Relaxed structures: HfO2

Biaxial strain was applied to HfO2 in the (001) plane. Positive strain is tensile. The atoms and the rest of the lattice relaxed, so that the only stress is the imposed one.

HfO2 (Pca21), -2% biaxial strain in the (001) plane, relaxed in PBE (VASP):
{"group": "Pca2_1", "cell": {"a": 5.162, "b": 4.947, "c": 5.143}, "sites": [["Hf", "4a", 0.0338, 0.2687, 0.2417], ["O", "4a", 0.1317, 0.0725, 0.88], ["O", "4a", 0.2368, 0.5434, 0.4913]]}

HfO2 (Pca21), -1% biaxial strain in the (001) plane, relaxed in PBE (VASP):
{"group": "Pca2_1", "cell": {"a": 5.215, "b": 4.997, "c": 5.11}, "sites": [["Hf", "4a", 0.0334, 0.2677, 0.241], ["O", "4a", 0.1332, 0.0704, 0.8813], ["O", "4a", 0.234, 0.5407, 0.4907]]}

HfO2 (Pca21), +1% biaxial strain in the (001) plane, relaxed in PBE (VASP):
{"group": "Pca2_1", "cell": {"a": 5.32, "b": 5.098, "c": 5.052}, "sites": [["Hf", "4a", 0.0328, 0.2654, 0.2384], ["O", "4a", 0.1359, 0.0652, 0.8846], ["O", "4a", 0.2252, 0.5339, 0.49]]}

HfO2 (Pca21), +2% biaxial strain in the (001) plane, relaxed in PBE (VASP):
{"group": "Pca2_1", "cell": {"a": 5.373, "b": 5.149, "c": 5.03}, "sites": [["Hf", "4a", 0.0329, 0.2638, 0.2361], ["O", "4a", 0.1373, 0.0618, 0.8866], ["O", "4a", 0.218, 0.5292, 0.4903]]}

HfO2 (Pca21), +2% biaxial strain in the (001) plane, other dimensions held, relaxed in PBE (VASP):
{"group": "Pca2_1", "cell": {"a": 5.373, "b": 5.149, "c": 5.079}, "sites": [["Hf", "4a", 0.0336, 0.2633, 0.2342], ["O", "4a", 0.1386, 0.0593, 0.8885], ["O", "4a", 0.2151, 0.527, 0.4903]]}
